Relaxed structures: VSnS2Se2

Biaxial strain was applied to VSnS2Se2 in the (0001) plane. Positive strain is tensile. The atoms and the rest of the lattice relaxed, so that the only stress is the imposed one.

VSnS2Se2 (P3m1), spin-polarized, unstable to distortion according to a learned potential, relaxed in r2SCAN+D3(BJ) (VASP):
{"group": "P3m1", "cell": {"a": 3.575, "c": 11.915}, "sites": [["S", "1c", "2/3", "1/3", 0.3875], ["S", "1c", "2/3", "1/3", 0.8715], ["Se", "1b", "1/3", "2/3", 0.1358], ["Se", "1b", "1/3", "2/3", 0.6185], ["Sn", "1a", 0, 0, 0.9972], ["V", "1a", 0, 0, 0.4895]]}

VSnS2Se2 (P3m1), -1.6% biaxial strain in the (0001) plane, spin-polarized, relaxed in r2SCAN+D3(BJ) (VASP):
{"group": "P3m1", "cell": {"a": 3.518, "c": 12.049}, "sites": [["S", "1c", "2/3", "1/3", 0.3858], ["S", "1c", "2/3", "1/3", 0.8719], ["Se", "1b", "1/3", "2/3", 0.1366], ["Se", "1b", "1/3", "2/3", 0.6183], ["Sn", "1a", 0, 0, 0.9978], ["V", "1a", 0, 0, 0.4896]]}

VSnS2Se2 (P3m1), -1.6% biaxial strain in the (0001) plane, spin-polarized, relaxed in rev-vdW-DF2 (VASP):
{"group": "P3m1", "cell": {"a": 3.519, "c": 11.951}, "sites": [["S", "1c", "2/3", "1/3", 0.3848], ["S", "1c", "2/3", "1/3", 0.8675], ["Se", "1b", "1/3", "2/3", 0.1404], ["Se", "1b", "1/3", "2/3", 0.62], ["Sn", "1a", 0, 0, 0.9971], ["V", "1a", 0, 0, 0.4901]]}

VSnS2Se2 (P3m1), -0.8% biaxial strain in the (0001) plane, spin-polarized, relaxed in r2SCAN+D3(BJ) (VASP):
{"group": "P3m1", "cell": {"a": 3.546, "c": 11.982}, "sites": [["S", "1c", "2/3", "1/3", 0.3866], ["S", "1c", "2/3", "1/3", 0.8717], ["Se", "1b", "1/3", "2/3", 0.1363], ["Se", "1b", "1/3", "2/3", 0.6183], ["Sn", "1a", 0, 0, 0.9976], ["V", "1a", 0, 0, 0.4895]]}

VSnS2Se2 (P3m1), -0.8% biaxial strain in the (0001) plane, spin-polarized, relaxed in rev-vdW-DF2 (VASP):
{"group": "P3m1", "cell": {"a": 3.547, "c": 11.878}, "sites": [["S", "1c", "2/3", "1/3", 0.3854], ["S", "1c", "2/3", "1/3", 0.8672], ["Se", "1b", "1/3", "2/3", 0.1401], ["Se", "1b", "1/3", "2/3", 0.6201], ["Sn", "1a", 0, 0, 0.9969], ["V", "1a", 0, 0, 0.4902]]}

VSnS2Se2 (P3m1), +0.8% biaxial strain in the (0001) plane, spin-polarized, relaxed in r2SCAN+D3(BJ) (VASP):
{"group": "P3m1", "cell": {"a": 3.604, "c": 11.827}, "sites": [["S", "1c", "2/3", "1/3", 0.3885], ["S", "1c", "2/3", "1/3", 0.8709], ["Se", "1b", "1/3", "2/3", 0.1355], ["Se", "1b", "1/3", "2/3", 0.6188], ["Sn", "1a", 0, 0, 0.9968], ["V", "1a", 0, 0, 0.4896]]}

VSnS2Se2 (P3m1), +0.8% biaxial strain in the (0001) plane, spin-polarized, relaxed in rev-vdW-DF2 (VASP):
{"group": "P3m1", "cell": {"a": 3.605, "c": 11.694}, "sites": [["S", "1c", "2/3", "1/3", 0.3868], ["S", "1c", "2/3", "1/3", 0.866], ["Se", "1b", "1/3", "2/3", 0.1398], ["Se", "1b", "1/3", "2/3", 0.6207], ["Sn", "1a", 0, 0, 0.9963], ["V", "1a", 0, 0, 0.4905]]}

VSnS2Se2 (P3m1), +1.6% biaxial strain in the (0001) plane, spin-polarized, relaxed in r2SCAN+D3(BJ) (VASP):
{"group": "P3m1", "cell": {"a": 3.632, "c": 11.727}, "sites": [["S", "1c", "2/3", "1/3", 0.3895], ["S", "1c", "2/3", "1/3", 0.87], ["Se", "1b", "1/3", "2/3", 0.1352], ["Se", "1b", "1/3", "2/3", 0.6192], ["Sn", "1a", 0, 0, 0.9962], ["V", "1a", 0, 0, 0.4899]]}

VSnS2Se2 (P3m1), +1.6% biaxial strain in the (0001) plane, spin-polarized, relaxed in rev-vdW-DF2 (VASP):
{"group": "P3m1", "cell": {"a": 3.633, "c": 11.566}, "sites": [["S", "1c", "2/3", "1/3", 0.3878], ["S", "1c", "2/3", "1/3", 0.8644], ["Se", "1b", "1/3", "2/3", 0.1396], ["Se", "1b", "1/3", "2/3", 0.6216], ["Sn", "1a", 0, 0, 0.9954], ["V", "1a", 0, 0, 0.4912]]}

VSnS2Se2 (P3m1), +1.6% biaxial strain in the (0001) plane, other dimensions held, spin-polarized, relaxed in r2SCAN+D3(BJ) (VASP):
{"group": "P3m1", "cell": {"a": 3.632, "c": 11.91}, "sites": [["S", "1c", "2/3", "1/3", 0.3905], ["S", "1c", "2/3", "1/3", 0.8724], ["Se", "1b", "1/3", "2/3", 0.1339], ["Se", "1b", "1/3", "2/3", 0.6173], ["Sn", "1a", 0, 0, 0.9968], ["V", "1a", 0, 0, 0.4892]]}

VSnS2Se2 (P3m1), +1.6% biaxial strain in the (0001) plane, other dimensions held, spin-polarized, relaxed in rev-vdW-DF2 (VASP):
{"group": "P3m1", "cell": {"a": 3.633, "c": 11.796}, "sites": [["S", "1c", "2/3", "1/3", 0.3889], ["S", "1c", "2/3", "1/3", 0.8677], ["Se", "1b", "1/3", "2/3", 0.1378], ["Se", "1b", "1/3", "2/3", 0.619], ["Sn", "1a", 0, 0, 0.9962], ["V", "1a", 0, 0, 0.4904]]}
